Crystal record: CaMgCuO3 (Imm2)

The starting structure is that of Ca2CuO3 (Immm), with half of the Ca replaced by Mg in one ordered arrangement.

How was it computed?
Quantum ESPRESSO relaxed the cell in PBEsol, with GBRV 1.5 ultrasoft PBEsol pseudopotentials, cutoffs of 45 Ry for the orbitals and 360 Ry for the density, and Gaussian smearing of 0.1 eV. A copy was also relaxed with the machine-learned potential MACE-MPA-0.

Computing times, on virtual CPUs of a shared server
Method | k-points | One run
PBEsol (Quantum ESPRESSO) | 11×11×11 | 1.7 min on 8 CPUs
rSCAN (VASP) | 11×11×11 | not given
MACE-MPA-0 | n/a | under 1 s on 1 CPU
One run is the wall time to compute the 6-atom cell from scratch, at fixed geometry with those k-points, plus any analysis of its bands, orbitals and charges, which differs between methods.

A machine-learned potential finds that this structure, once disturbed, distorts and gains at least 77 meV per atom. The density of states is a broadened average over interpolated bands, and can be 20% or more from the value at the Fermi level itself. The k-mesh alone can make changes of about 3% in the density of states, so its trend here is hardly resolved.

Where are the atoms?
The crystal is orthorhombic (Imm2). Its primitive cell in POSCAR format:
CaMgCuO3
1.0
-3.0717 0 0
0 3.7477 0
1.5358 -1.8738 -5.789
O Mg Ca Cu
3 1 1 1
Direct
0.9894 0.9894 0.9789
0.8395 0.3395 0.679
0.1694 0.6694 0.3389
0.3494 0.8494 0.6987
0.6513 0.1513 0.3026
0.0009 0.5009 0.0019

What is known of its stability?
At 0 K, MACE-MPA-0 finds it unstable, with imaginary vibration at the zone centre (down to 191i cm⁻¹).

What does the calculation predict?
Formation energy (eV/atom): PBEsol gives −2.011, MACE-MPA-0 gives −2.053
Volume per atom (Å³): PBEsol gives 11.11, MACE-MPA-0 gives 11.63
Density of states at E_F (states/eV per atom): PBEsol gives 0.12

It has no band gap in PBEsol, and the states at the Fermi level are mainly Cu d and O p.